Relaxed structures: PbCdSn2Se4

Biaxial strain was applied to PbCdSn2Se4 in the (001) plane. Positive strain is tensile. Indices refer to the conventional cell of the ordered crystal (P2/m). The atoms and the rest of the lattice relaxed, so that the only stress is the imposed one.

PbCdSn2Se4 (P2/m), relaxed in WC (GPAW):
{"group": "P2/m", "cell": {"a": 7.214, "b": 4.19, "c": 7.264, "beta": 109.53}, "sites": [["Cd", "1f", 0, 0.5, 0.5], ["Pb", "1a", 0, 0, 0], ["Se", "2m", 0.2412, 0, 0.7356], ["Se", "2n", 0.2499, 0.5, 0.2612], ["Sn", "1e", 0.5, 0.5, 0], ["Sn", "1g", 0.5, 0, 0.5]]}

PbCdSn2Se4 (P2/m), -0.8% biaxial strain in the (001) plane, relaxed in r2SCAN (our DFT code):
{"group": "P2/m", "cell": {"a": 7.246, "b": 4.201, "c": 7.397, "beta": 109.21}, "sites": [["Cd", "1f", 0, 0.5, 0.5], ["Pb", "1a", 0, 0, 0], ["Se", "2m", 0.2416, 0, 0.7359], ["Se", "2n", 0.2501, 0.5, 0.2612], ["Sn", "1e", 0.5, 0.5, 0], ["Sn", "1g", 0.5, 0, 0.5]]}

PbCdSn2Se4 (P2/m), -0.8% biaxial strain in the (001) plane, relaxed in PBEsol (our DFT code):
{"group": "P2/m", "cell": {"a": 7.158, "b": 4.158, "c": 7.32, "beta": 109.24}, "sites": [["Cd", "1f", 0, 0.5, 0.5], ["Pb", "1a", 0, 0, 0], ["Se", "2m", 0.2413, 0, 0.7356], ["Se", "2n", 0.2501, 0.5, 0.2613], ["Sn", "1e", 0.5, 0.5, 0], ["Sn", "1g", 0.5, 0, 0.5]]}

PbCdSn2Se4 (P2/m), -0.8% biaxial strain in the (001) plane, relaxed in BEEF-vdW (VASP):
{"group": "P2/m", "cell": {"a": 7.388, "b": 4.276, "c": 7.518, "beta": 109.23}, "sites": [["Cd", "1f", 0, 0.5, 0.5], ["Pb", "1a", 0, 0, 0], ["Se", "2m", 0.242, 0, 0.7371], ["Se", "2n", 0.2501, 0.5, 0.2599], ["Sn", "1e", 0.5, 0.5, 0], ["Sn", "1g", 0.5, 0, 0.5]]}

PbCdSn2Se4 (P2/m), -0.8% biaxial strain in the (001) plane, relaxed in HISS (our DFT code):
{"group": "P2/m", "cell": {"a": 7.226, "b": 4.182, "c": 7.371, "beta": 109.33}, "sites": [["Cd", "1f", 0, 0.5, 0.5], ["Pb", "1a", 0, 0, 0], ["Se", "2m", 0.2409, 0, 0.7355], ["Se", "2n", 0.2507, 0.5, 0.2603], ["Sn", "1e", 0.5, 0.5, 0], ["Sn", "1g", 0.5, 0, 0.5]]}

PbCdSn2Se4 (P2/m), -0.8% biaxial strain in the (001) plane, relaxed in LDA (CP2K):
{"group": "P2/m", "cell": {"a": 7.091, "b": 4.118, "c": 7.24, "beta": 109.27}, "sites": [["Cd", "1f", 0, 0.5, 0.5], ["Pb", "1a", 0, 0, 0], ["Se", "2m", 0.2415, 0, 0.737], ["Se", "2n", 0.2494, 0.5, 0.2596], ["Sn", "1e", 0.5, 0.5, 0], ["Sn", "1g", 0.5, 0, 0.5]]}

PbCdSn2Se4 (P2/m), +0.8% biaxial strain in the (001) plane, relaxed in r2SCAN (our DFT code):
{"group": "P2/m", "cell": {"a": 7.297, "b": 4.268, "c": 7.363, "beta": 109.77}, "sites": [["Cd", "1e", 0.5, 0.5, 0], ["Pb", "1a", 0, 0, 0], ["Se", "2m", 0.2638, 0, 0.7583], ["Se", "2n", 0.2611, 0.5, 0.2499], ["Sn", "1f", 0, 0.5, 0.5], ["Sn", "1g", 0.5, 0, 0.5]]}

PbCdSn2Se4 (P2/m), +0.8% biaxial strain in the (001) plane, relaxed in PBEsol (our DFT code):
{"group": "P2/m", "cell": {"a": 7.211, "b": 4.225, "c": 7.273, "beta": 109.82}, "sites": [["Cd", "1e", 0.5, 0.5, 0], ["Pb", "1a", 0, 0, 0], ["Se", "2m", 0.2643, 0, 0.7586], ["Se", "2n", 0.2612, 0.5, 0.25], ["Sn", "1f", 0, 0.5, 0.5], ["Sn", "1g", 0.5, 0, 0.5]]}

PbCdSn2Se4 (P2/m), +0.8% biaxial strain in the (001) plane, relaxed in BEEF-vdW (VASP):
{"group": "P2/m", "cell": {"a": 7.422, "b": 4.345, "c": 7.507, "beta": 109.78}, "sites": [["Cd", "1e", 0.5, 0.5, 0], ["Pb", "1a", 0, 0, 0], ["Se", "2m", 0.2627, 0, 0.7577], ["Se", "2n", 0.2599, 0.5, 0.25], ["Sn", "1f", 0, 0.5, 0.5], ["Sn", "1g", 0.5, 0, 0.5]]}

PbCdSn2Se4 (P2/m), +0.8% biaxial strain in the (001) plane, relaxed in LDA (CP2K):
{"group": "P2/m", "cell": {"a": 7.137, "b": 4.184, "c": 7.205, "beta": 109.85}, "sites": [["Cd", "1e", 0.5, 0.5, 0], ["Pb", "1a", 0, 0, 0], ["Se", "2m", 0.2628, 0, 0.7585], ["Se", "2n", 0.2594, 0.5, 0.2492], ["Sn", "1f", 0, 0.5, 0.5], ["Sn", "1g", 0.5, 0, 0.5]]}

PbCdSn2Se4 (P2/m), +1.6% biaxial strain in the (001) plane, relaxed in r2SCAN (our DFT code):
{"group": "P2/m", "cell": {"a": 7.246, "b": 4.302, "c": 7.421, "beta": 110.05}, "sites": [["Cd", "1e", 0.5, 0.5, 0], ["Pb", "1a", 0, 0, 0], ["Se", "2m", 0.2636, 0, 0.7582], ["Se", "2n", 0.2611, 0.5, 0.2498], ["Sn", "1f", 0, 0.5, 0.5], ["Sn", "1g", 0.5, 0, 0.5]]}

PbCdSn2Se4 (P2/m), +1.6% biaxial strain in the (001) plane, relaxed in PBEsol (our DFT code):
{"group": "P2/m", "cell": {"a": 7.156, "b": 4.258, "c": 7.331, "beta": 110.11}, "sites": [["Cd", "1e", 0.5, 0.5, 0], ["Pb", "1a", 0, 0, 0], ["Se", "2m", 0.2641, 0, 0.7585], ["Se", "2n", 0.2613, 0.5, 0.2498], ["Sn", "1f", 0, 0.5, 0.5], ["Sn", "1g", 0.5, 0, 0.5]]}

PbCdSn2Se4 (P2/m), +1.6% biaxial strain in the (001) plane, relaxed in WC (GPAW):
{"group": "P2/m", "cell": {"a": 7.153, "b": 4.257, "c": 7.329, "beta": 110.14}, "sites": [["Cd", "1e", 0.5, 0.5, 0], ["Pb", "1a", 0, 0, 0], ["Se", "2m", 0.2643, 0, 0.7586], ["Se", "2n", 0.2612, 0.5, 0.2498], ["Sn", "1f", 0, 0.5, 0.5], ["Sn", "1g", 0.5, 0, 0.5]]}

PbCdSn2Se4 (P2/m), +1.6% biaxial strain in the (001) plane, relaxed in BEEF-vdW (VASP):
{"group": "P2/m", "cell": {"a": 7.374, "b": 4.38, "c": 7.567, "beta": 110.05}, "sites": [["Cd", "1e", 0.5, 0.5, 0], ["Pb", "1a", 0, 0, 0], ["Se", "2m", 0.2626, 0, 0.7576], ["Se", "2n", 0.26, 0.5, 0.2499], ["Sn", "1f", 0, 0.5, 0.5], ["Sn", "1g", 0.5, 0, 0.5]]}

PbCdSn2Se4 (P2/m), +1.6% biaxial strain in the (001) plane, relaxed in HISS (our DFT code):
{"group": "P2/m", "cell": {"a": 7.236, "b": 4.283, "c": 7.401, "beta": 110.3}, "sites": [["Cd", "1e", 0.5, 0.5, 0], ["Pb", "1a", 0, 0, 0], ["Se", "2m", 0.2653, 0, 0.7601], ["Se", "2n", 0.2611, 0.5, 0.2504], ["Sn", "1f", 0, 0.5, 0.5], ["Sn", "1g", 0.5, 0, 0.5]]}

PbCdSn2Se4 (P2/m), +1.6% biaxial strain in the (001) plane, relaxed in LDA (CP2K):
{"group": "P2/m", "cell": {"a": 7.085, "b": 4.218, "c": 7.263, "beta": 110.15}, "sites": [["Cd", "1e", 0.5, 0.5, 0], ["Pb", "1a", 0, 0, 0], ["Se", "2m", 0.2628, 0, 0.7584], ["Se", "2n", 0.2594, 0.5, 0.2491], ["Sn", "1f", 0, 0.5, 0.5], ["Sn", "1g", 0.5, 0, 0.5]]}

PbCdSn2Se4 (P2/m), +1.6% biaxial strain in the (001) plane, other dimensions held, relaxed in r2SCAN (our DFT code):
{"group": "P2/m", "cell": {"a": 7.361, "b": 4.302, "c": 7.421, "beta": 109.78}, "sites": [["Cd", "1e", 0.5, 0.5, 0], ["Pb", "1a", 0, 0, 0], ["Se", "2m", 0.2638, 0, 0.7585], ["Se", "2n", 0.2609, 0.5, 0.2498], ["Sn", "1f", 0, 0.5, 0.5], ["Sn", "1g", 0.5, 0, 0.5]]}

PbCdSn2Se4 (P2/m), +1.6% biaxial strain in the (001) plane, other dimensions held, relaxed in PBEsol (our DFT code):
{"group": "P2/m", "cell": {"a": 7.279, "b": 4.258, "c": 7.331, "beta": 109.83}, "sites": [["Cd", "1e", 0.5, 0.5, 0], ["Pb", "1a", 0, 0, 0], ["Se", "2m", 0.2642, 0, 0.7587], ["Se", "2n", 0.261, 0.5, 0.2499], ["Sn", "1f", 0, 0.5, 0.5], ["Sn", "1g", 0.5, 0, 0.5]]}

PbCdSn2Se4 (P2/m), +1.6% biaxial strain in the (001) plane, other dimensions held, relaxed in BEEF-vdW (VASP):
{"group": "P2/m", "cell": {"a": 7.485, "b": 4.38, "c": 7.567, "beta": 109.8}, "sites": [["Cd", "1e", 0.5, 0.5, 0], ["Pb", "1a", 0, 0, 0], ["Se", "2m", 0.2626, 0, 0.7578], ["Se", "2n", 0.2597, 0.5, 0.2499], ["Sn", "1f", 0, 0.5, 0.5], ["Sn", "1g", 0.5, 0, 0.5]]}

PbCdSn2Se4 (P2/m), +1.6% biaxial strain in the (001) plane, other dimensions held, relaxed in HISS (our DFT code):
{"group": "P2/m", "cell": {"a": 7.337, "b": 4.283, "c": 7.401, "beta": 109.9}, "sites": [["Cd", "1e", 0.5, 0.5, 0], ["Pb", "1a", 0, 0, 0], ["Se", "2m", 0.2652, 0, 0.7601], ["Se", "2n", 0.2611, 0.5, 0.2501], ["Sn", "1f", 0, 0.5, 0.5], ["Sn", "1g", 0.5, 0, 0.5]]}

PbCdSn2Se4 (P2/m), +1.6% biaxial strain in the (001) plane, other dimensions held, relaxed in LDA (CP2K):
{"group": "P2/m", "cell": {"a": 7.202, "b": 4.218, "c": 7.263, "beta": 109.86}, "sites": [["Cd", "1e", 0.5, 0.5, 0], ["Pb", "1a", 0, 0, 0], ["Se", "2m", 0.2629, 0, 0.7587], ["Se", "2n", 0.2592, 0.5, 0.2491], ["Sn", "1f", 0, 0.5, 0.5], ["Sn", "1g", 0.5, 0, 0.5]]}
